Crystal record: Pb2SnSSe2 (Imm2)

The starting structure is that of PbSe (Fm-3m), with 1/3 of the Pb replaced by Sn and 1/3 of the Se replaced by S in one ordered arrangement.

Method
We optimised the atoms and lattice with plane-wave HSE06 in VASP, keeping the symmetry. For comparison we relaxed it with r2SCAN (VASP) and the machine-learned potential PET-OMAD-S.

Computing times, on virtual CPUs of a shared Intel Xeon server
Method | k-points | One run
HSE06 (VASP) | 3×3×3 | 6.7 min on 2 CPUs
r2SCAN (VASP) | 6×6×6 | 3.7 min on 1 CPU
MS-PBEl (VASP) | 6×6×6 | 3.9 min on 1 CPU
HSEsol (VASP) | 4×4×4 | 3.1 min on 16 CPUs
PET-OMAD-S | n/a | under 1 s on 1 CPU
One run is the wall time to compute the 6-atom cell from scratch, at fixed geometry with those k-points, plus any analysis of its bands, orbitals and charges, which differs between methods. Semilocal runs correct the energies, forces and stresses of HSE06 (VASP) for a coarse k-mesh, and a single run's time leaves them out.

Spin-orbit coupling is left out of the properties listed below, though the crystal holds Pb. The formation energy's elemental references include the S8 molecule. The HSE06 k-mesh is coarse, which can put its gap about 0.1 eV off.

Structure
data_Pb2SnSSe2
_symmetry_space_group_name_H-M 'Imm2'
_symmetry_Int_Tables_number 44
_cell_length_a 4.27
_cell_length_b 6.051
_cell_length_c 12.93
_cell_angle_alpha 90
_cell_angle_beta 90
_cell_angle_gamma 90
loop_
_atom_site_label
_atom_site_fract_x
_atom_site_fract_y
_atom_site_fract_z
S1 0 0.5 0.3352
Se1 0 0.5 0.0124
Se2 0.5 0 0.1697
Sn1 0 0 0.6669
Pb1 0 0 0.987
Pb2 0 0 0.3287

Sn has 2 S at 3.05 and 4 Se at 2.92 to 3.03 Å; Pb has 2 S at 2.90 to 3.03 and 4 Se at 2.96 to 3.19 Å.

Stability
The polar vibrations of monochalcogenides of Ge, Sn or Pb are sensitive to the pseudopotential, the basis and, with a narrow gap or none, the k-mesh. Under one functional, two programs can differ on them by tens of cm⁻¹, and even on whether the cell is stable, so a difference between methods needn't come from the functional. At 0 K, PBEsol in the program VASP finds no imaginary vibration at the zone centre.

Properties
Property | Method and value
Band gap (eV) | HSE06 gives 0.33, r2SCAN gives 0.21
Formation energy (eV/atom) | HSE06 gives −0.513, r2SCAN gives −0.580, PET-OMAD-S gives −0.504
Volume per atom (Å³) | HSE06 gives 27.84, r2SCAN gives 27.95, PET-OMAD-S gives 26.78
Bulk modulus (GPa) | PET-OMAD-S gives 51
Shear modulus (GPa) | PET-OMAD-S gives 23
Debye temperature from elasticity (K) | PET-OMAD-S gives 194